Relaxed structures: Re2Al

In Re2Al, every Al atom was replaced by Si, Zn or Pb. Each began in the structure of Re2Al, and the atoms and the lattice relaxed within its symmetry.

Re2Zn (I4/mmm), relaxed in PBEsol (VASP):
{"group": "I4/mmm", "cell": {"a": 3.066, "c": 9.018}, "sites": [["Re", "4e", 0, 0, 0.3269], ["Zn", "2a", 0, 0, 0]]}

Re2Zn (I4/mmm), held on the lattice of Re2Al, relaxed in PBEsol (VASP):
{"group": "I4/mmm", "cell": {"a": 2.967, "c": 9.614}, "sites": [["Re", "4e", 0, 0, 0.3253], ["Zn", "2a", 0, 0, 0]]}
